Relaxed structures: CuInTe2

A uniaxial stress strained CuInTe2 along [100]. Positive strain is tensile. The atoms and the rest of the lattice relaxed, so that the only stress is the imposed one.

CuInTe2 (I-42d), relaxed in SCAN+rVV10 (VASP):
{"group": "I-42d", "cell": {"a": 6.182, "c": 12.341}, "sites": [["Cu", "4a", 0, 0, 0], ["In", "4b", 0, 0, 0.5], ["Te", "8d", 0.2135, 0.75, 0.125]]}

CuInTe2 (I-42d), -1% uniaxial strain along [100], relaxed in r2SCAN (our DFT code):
{"group": "I2_12_12_1", "cell": {"a": 6.171, "b": 6.257, "c": 12.532}, "sites": [["Cu", "4c", 0, 0.25, 0.625], ["In", "4c", 0, 0.25, 0.125], ["Te", "4a", 0.2158, 0, 0.75], ["Te", "4b", 0.25, 0.4666, 0.5]]}

CuInTe2 (I-42d), -1% uniaxial strain along [100], relaxed in PBEsol (our DFT code):
{"group": "I2_12_12_1", "cell": {"a": 6.117, "b": 6.204, "c": 12.434}, "sites": [["Cu", "4c", 0, 0.25, 0.6251], ["In", "4c", 0, 0.25, 0.125], ["Te", "4a", 0.2123, 0, 0.75], ["Te", "4b", 0.25, 0.4631, 0.5]]}

CuInTe2 (I-42d), -1% uniaxial strain along [100], relaxed in SCAN+rVV10 (VASP):
{"group": "I2_12_12_1", "cell": {"a": 6.12, "b": 6.207, "c": 12.388}, "sites": [["Cu", "4c", 0, 0.25, 0.6251], ["In", "4c", 0, 0.25, 0.125], ["Te", "4a", 0.2129, 0, 0.75], ["Te", "4b", 0.25, 0.4637, 0.5]]}

CuInTe2 (I-42d), -1% uniaxial strain along [100], relaxed in r2SCAN+SOC (our DFT code):
{"group": "I2_12_12_1", "cell": {"a": 6.173, "b": 6.259, "c": 12.534}, "sites": [["Cu", "4c", 0, 0.25, 0.625], ["In", "4c", 0, 0.25, 0.125], ["Te", "4a", 0.2156, 0, 0.75], ["Te", "4b", 0.25, 0.4665, 0.5]]}

CuInTe2 (I-42d), -1% uniaxial strain along [100], relaxed in HSE06 (our DFT code):
{"group": "I2_12_12_1", "cell": {"a": 6.188, "b": 6.274, "c": 12.576}, "sites": [["Cu", "4c", 0, 0.25, 0.625], ["In", "4c", 0, 0.25, 0.1251], ["Te", "4a", 0.2213, 0, 0.75], ["Te", "4b", 0.25, 0.4723, 0.5]]}

CuInTe2 (I-42d), -1% uniaxial strain along [100], relaxed in HISS (our DFT code):
{"group": "I2_12_12_1", "cell": {"a": 6.161, "b": 6.246, "c": 12.516}, "sites": [["Cu", "4c", 0, 0.25, 0.6249], ["In", "4c", 0, 0.25, 0.1251], ["Te", "4a", 0.2237, 0, 0.75], ["Te", "4b", 0.25, 0.4748, 0.5]]}

CuInTe2 (I-42d), -2% uniaxial strain along [100], relaxed in r2SCAN (our DFT code):
{"group": "I2_12_12_1", "cell": {"a": 6.109, "b": 6.281, "c": 12.579}, "sites": [["Cu", "4c", 0, 0.25, 0.6251], ["In", "4c", 0, 0.25, 0.125], ["Te", "4a", 0.2152, 0, 0.75], ["Te", "4b", 0.25, 0.4668, 0.5]]}

CuInTe2 (I-42d), -2% uniaxial strain along [100], relaxed in PBEsol (our DFT code):
{"group": "I2_12_12_1", "cell": {"a": 6.055, "b": 6.23, "c": 12.484}, "sites": [["Cu", "4c", 0, 0.25, 0.6252], ["In", "4c", 0, 0.25, 0.1249], ["Te", "4a", 0.2117, 0, 0.75], ["Te", "4b", 0.25, 0.4633, 0.5]]}

CuInTe2 (I-42d), -2% uniaxial strain along [100], relaxed in SCAN+rVV10 (VASP):
{"group": "I2_12_12_1", "cell": {"a": 6.059, "b": 6.232, "c": 12.44}, "sites": [["Cu", "4c", 0, 0.25, 0.6257], ["In", "4c", 0, 0.25, 0.1247], ["Te", "4a", 0.2127, 0, 0.75], ["Te", "4b", 0.25, 0.4635, 0.5]]}

CuInTe2 (I-42d), -2% uniaxial strain along [100], relaxed in r2SCAN+SOC (our DFT code):
{"group": "I2_12_12_1", "cell": {"a": 6.111, "b": 6.284, "c": 12.581}, "sites": [["Cu", "4c", 0, 0.25, 0.6251], ["In", "4c", 0, 0.25, 0.125], ["Te", "4a", 0.215, 0, 0.75], ["Te", "4b", 0.25, 0.4668, 0.5]]}

CuInTe2 (I-42d), -2% uniaxial strain along [100], relaxed in HSE06 (our DFT code):
{"group": "I2_12_12_1", "cell": {"a": 6.126, "b": 6.297, "c": 12.622}, "sites": [["Cu", "4c", 0, 0.25, 0.6249], ["In", "4c", 0, 0.25, 0.1252], ["Te", "4a", 0.2204, 0, 0.75], ["Te", "4b", 0.25, 0.4726, 0.5]]}

CuInTe2 (I-42d), -2% uniaxial strain along [100], relaxed in HISS (our DFT code):
{"group": "I2_12_12_1", "cell": {"a": 6.099, "b": 6.269, "c": 12.563}, "sites": [["Cu", "4c", 0, 0.25, 0.6249], ["In", "4c", 0, 0.25, 0.1252], ["Te", "4a", 0.2228, 0, 0.75], ["Te", "4b", 0.25, 0.4751, 0.5]]}

CuInTe2 (I-42d), -3% uniaxial strain along [100], relaxed in r2SCAN (our DFT code):
{"group": "I2_12_12_1", "cell": {"a": 6.046, "b": 6.307, "c": 12.627}, "sites": [["Cu", "4c", 0, 0.25, 0.6251], ["In", "4c", 0, 0.25, 0.1251], ["Te", "4a", 0.2144, 0, 0.75], ["Te", "4b", 0.25, 0.4672, 0.5]]}

CuInTe2 (I-42d), -3% uniaxial strain along [100], relaxed in PBEsol (our DFT code):
{"group": "I2_12_12_1", "cell": {"a": 5.994, "b": 6.256, "c": 12.533}, "sites": [["Cu", "4c", 0, 0.25, 0.6252], ["In", "4c", 0, 0.25, 0.1249], ["Te", "4a", 0.211, 0, 0.75], ["Te", "4b", 0.25, 0.4635, 0.5]]}

CuInTe2 (I-42d), -3% uniaxial strain along [100], relaxed in SCAN+rVV10 (VASP):
{"group": "I2_12_12_1", "cell": {"a": 5.997, "b": 6.257, "c": 12.491}, "sites": [["Cu", "4c", 0, 0.25, 0.6252], ["In", "4c", 0, 0.25, 0.1249], ["Te", "4a", 0.2117, 0, 0.75], ["Te", "4b", 0.25, 0.4642, 0.5]]}

CuInTe2 (I-42d), -3% uniaxial strain along [100], relaxed in r2SCAN+SOC (our DFT code):
{"group": "I2_12_12_1", "cell": {"a": 6.048, "b": 6.309, "c": 12.63}, "sites": [["Cu", "4c", 0, 0.25, 0.6251], ["In", "4c", 0, 0.25, 0.125], ["Te", "4a", 0.2144, 0, 0.75], ["Te", "4b", 0.25, 0.467, 0.5]]}

CuInTe2 (I-42d), -3% uniaxial strain along [100], relaxed in HSE06 (our DFT code):
{"group": "I2_12_12_1", "cell": {"a": 6.063, "b": 6.322, "c": 12.67}, "sites": [["Cu", "4c", 0, 0.25, 0.6249], ["In", "4c", 0, 0.25, 0.1252], ["Te", "4a", 0.2197, 0, 0.75], ["Te", "4b", 0.25, 0.4729, 0.5]]}

CuInTe2 (I-42d), -3% uniaxial strain along [100], relaxed in HISS (our DFT code):
{"group": "I2_12_12_1", "cell": {"a": 6.036, "b": 6.293, "c": 12.611}, "sites": [["Cu", "4c", 0, 0.25, 0.6248], ["In", "4c", 0, 0.25, 0.1253], ["Te", "4a", 0.222, 0, 0.75], ["Te", "4b", 0.25, 0.4754, 0.5]]}

CuInTe2 (I-42d), -3% uniaxial strain along [100], relaxed in WC (SIESTA):
{"group": "I2_12_12_1", "cell": {"a": 6.032, "b": 6.301, "c": 12.665}, "sites": [["Cu", "4c", 0, 0.25, 0.6251], ["In", "4c", 0, 0.25, 0.1252], ["Te", "4a", 0.2124, 0, 0.75], ["Te", "4b", 0.25, 0.4659, 0.5]]}

CuInTe2 (I-42d), -3% uniaxial strain along [100], other dimensions held, relaxed in r2SCAN (our DFT code):
{"group": "I2_12_12_1", "cell": {"a": 6.046, "b": 6.233, "c": 12.486}, "sites": [["Cu", "4c", 0, 0.25, 0.6251], ["In", "4c", 0, 0.25, 0.125], ["Te", "4a", 0.2144, 0, 0.75], ["Te", "4b", 0.25, 0.4661, 0.5]]}

CuInTe2 (I-42d), -3% uniaxial strain along [100], other dimensions held, relaxed in PBEsol (our DFT code):
{"group": "I2_12_12_1", "cell": {"a": 5.994, "b": 6.179, "c": 12.387}, "sites": [["Cu", "4c", 0, 0.25, 0.6252], ["In", "4c", 0, 0.25, 0.1249], ["Te", "4a", 0.2113, 0, 0.75], ["Te", "4b", 0.25, 0.463, 0.5]]}

CuInTe2 (I-42d), -3% uniaxial strain along [100], other dimensions held, relaxed in SCAN+rVV10 (VASP):
{"group": "I2_12_12_1", "cell": {"a": 5.997, "b": 6.182, "c": 12.343}, "sites": [["Cu", "4c", 0, 0.25, 0.6252], ["In", "4c", 0, 0.25, 0.1249], ["Te", "4a", 0.2116, 0, 0.75], ["Te", "4b", 0.25, 0.4631, 0.5]]}

CuInTe2 (I-42d), -3% uniaxial strain along [100], other dimensions held, relaxed in r2SCAN+SOC (our DFT code):
{"group": "I2_12_12_1", "cell": {"a": 6.048, "b": 6.235, "c": 12.488}, "sites": [["Cu", "4c", 0, 0.25, 0.6251], ["In", "4c", 0, 0.25, 0.125], ["Te", "4a", 0.2142, 0, 0.75], ["Te", "4b", 0.25, 0.4661, 0.5]]}

CuInTe2 (I-42d), -3% uniaxial strain along [100], other dimensions held, relaxed in HSE06 (our DFT code):
{"group": "I2_12_12_1", "cell": {"a": 6.063, "b": 6.251, "c": 12.532}, "sites": [["Cu", "4c", 0, 0.25, 0.6249], ["In", "4c", 0, 0.25, 0.1252], ["Te", "4a", 0.2191, 0, 0.75], ["Te", "4b", 0.25, 0.4716, 0.5]]}

CuInTe2 (I-42d), -3% uniaxial strain along [100], other dimensions held, relaxed in HISS (our DFT code):
{"group": "I2_12_12_1", "cell": {"a": 6.036, "b": 6.223, "c": 12.47}, "sites": [["Cu", "4c", 0, 0.25, 0.6248], ["In", "4c", 0, 0.25, 0.1253], ["Te", "4a", 0.2213, 0, 0.75], ["Te", "4b", 0.25, 0.4739, 0.5]]}
